Relaxed structures: PbGeCl4

In PbGeCl4, every Cl atom was replaced by Br or I. Each began in the structure of PbGeCl4, and the atoms and the lattice relaxed within its symmetry.

PbGeBr4 (C2/m), held on the lattice of PbGeCl4, relaxed in PBE (Quantum ESPRESSO):
{"group": "C2/m", "cell": {"a": 8.435, "b": 4.874, "c": 8.298, "beta": 109.85}, "sites": [["Br", "4i", 0.1201, 0, 0.3607], ["Br", "4i", 0.1309, 0.5, 0.8929], ["Ge", "2a", 0, 0, 0], ["Pb", "2d", 0, 0.5, 0.5]]}
